Relaxed structures: Ga3Al2PAs4

In Ga3Al2PAs4, every Al atom was replaced by In or Sb. Each began in the structure of Ga3Al2PAs4, and the atoms and the lattice relaxed within its symmetry.

Ga3Sb2PAs4 (R3m), held on the lattice of Ga3Al2PAs4, relaxed in PBE (VASP):
{"group": "R3m", "cell": {"a": 4.027, "c": 49.297}, "sites": [["As", "3a", 0, 0, 0.2555], ["As", "3a", 0, 0, 0.4436], ["As", "3a", 0, 0, 0.6506], ["As", "3a", 0, 0, 0.8381], ["Ga", "3a", 0, 0, 0.3893], ["Ga", "3a", 0, 0, 0.6021], ["Ga", "3a", 0, 0, 0.7888], ["P", "3a", 0, 0, 0.0713], ["Sb", "3a", 0, 0, 0.0119], ["Sb", "3a", 0, 0, 0.1988]]}
